Relaxed structures: Ba4MgIn

Films of Ba4MgIn with (110) faces were cut to different thicknesses. Each has the bulk's composition, and bare surfaces. The in-plane lattice was held at the bulk's, and all atoms relaxed.

The (110) surface of Ba4MgIn (P4/mmm), 6.0 Å film, relaxed in r2SCAN:
12
Lattice="15.6278 0 0 0 6.149 0 0 0 16.01" pbc="T T F"
Ba 2.232 0 6.39
Ba 13.396 0 6.39
Ba 5.739 3.074 6.446
Ba 9.888 3.074 6.446
In 7.814 0 6.772
Mg 0 3.074 6.827
Mg 0 0 9.184
In 7.814 3.074 9.239
Ba 5.739 0 9.564
Ba 9.888 0 9.564
Ba 2.232 3.074 9.62
Ba 13.396 3.074 9.62

The (110) surface of Ba4MgIn (P4/mmm), 6.0 Å film, relaxed in PBEsol:
12
Lattice="14.9746 0 0 0 6.0202 0 0 0 16.01" pbc="T T F"
Ba 2.171 0 6.423
Ba 12.804 0 6.423
Ba 5.459 3.01 6.467
Ba 9.515 3.01 6.467
In 7.487 0 6.795
Mg 0 3.01 6.836
Mg 0 0 9.174
In 7.487 3.01 9.215
Ba 5.459 0 9.543
Ba 9.515 0 9.543
Ba 2.171 3.01 9.587
Ba 12.804 3.01 9.587

The (110) surface of Ba4MgIn (P4/mmm), 9.0 Å film, relaxed in r2SCAN:
18
Lattice="15.6278 0 0 0 6.149 0 0 0 19.0201" pbc="T T F"
Ba 2.156 0 6.455
Ba 13.471 0 6.455
Ba 5.831 3.074 6.508
Ba 9.797 3.074 6.508
In 7.814 0 6.569
Mg 0 3.074 6.594
Mg 0 0 9.51
Ba 5.77 0 9.51
Ba 9.858 0 9.51
Ba 2.15 3.074 9.51
In 7.814 3.074 9.51
Ba 13.477 3.074 9.51
Mg 0 3.074 12.426
In 7.814 0 12.451
Ba 5.831 3.074 12.512
Ba 9.797 3.074 12.512
Ba 2.156 0 12.565
Ba 13.471 0 12.565

The (110) surface of Ba4MgIn (P4/mmm), 9.0 Å film, relaxed in PBEsol:
18
Lattice="14.9746 0 0 0 6.0202 0 0 0 19.0201" pbc="T T F"
Ba 2.106 0 6.5
Ba 12.869 0 6.5
In 7.487 0 6.648
Ba 5.543 3.01 6.571
Ba 9.431 3.01 6.571
Mg 0 3.01 6.658
Mg 0 0 9.51
Ba 5.463 0 9.51
Ba 9.512 0 9.51
Ba 2.102 3.01 9.51
In 7.487 3.01 9.51
Ba 12.873 3.01 9.51
In 7.487 0 12.373
Mg 0 3.01 12.362
Ba 5.543 3.01 12.449
Ba 9.431 3.01 12.449
Ba 2.106 0 12.52
Ba 12.869 0 12.52

The (110) surface of Ba4MgIn (P4/mmm), 12.0 Å film, relaxed in r2SCAN:
24
Lattice="15.6278 0 0 0 6.149 0 0 0 22.0301" pbc="T T F"
Ba 2.185 0 6.385
Ba 13.443 0 6.385
Ba 5.813 3.074 6.435
Ba 9.814 3.074 6.435
In 7.814 0 6.555
Mg 0 3.074 6.618
Mg 0 0 9.303
In 7.814 3.074 9.411
Ba 5.828 0 9.541
Ba 9.799 0 9.541
Ba 2.133 3.074 9.537
Ba 13.495 3.074 9.537
Ba 2.133 0 12.493
Ba 13.495 0 12.493
Ba 5.828 3.074 12.49
Ba 9.799 3.074 12.49
In 7.814 0 12.619
Mg 0 3.074 12.727
Mg 0 0 15.412
In 7.814 3.074 15.475
Ba 5.813 0 15.595
Ba 9.814 0 15.595
Ba 2.185 3.074 15.645
Ba 13.443 3.074 15.645

The (110) surface of Ba4MgIn (P4/mmm), 12.0 Å film, relaxed in PBEsol:
24
Lattice="14.9746 0 0 0 6.0202 0 0 0 22.0301" pbc="T T F"
Ba 2.133 0 6.472
Ba 12.842 0 6.472
Ba 5.532 3.01 6.529
Ba 9.443 3.01 6.529
In 7.487 0 6.665
Mg 0 3.01 6.707
Mg 0 0 9.349
In 7.487 3.01 9.454
Ba 5.527 0 9.577
Ba 9.448 0 9.577
Ba 2.088 3.01 9.56
Ba 12.887 3.01 9.56
Ba 2.088 0 12.47
Ba 12.887 0 12.47
Ba 5.527 3.01 12.453
Ba 9.448 3.01 12.453
In 7.487 0 12.576
Mg 0 3.01 12.681
Mg 0 0 15.323
In 7.487 3.01 15.365
Ba 5.532 0 15.501
Ba 9.443 0 15.501
Ba 2.133 3.01 15.558
Ba 12.842 3.01 15.558
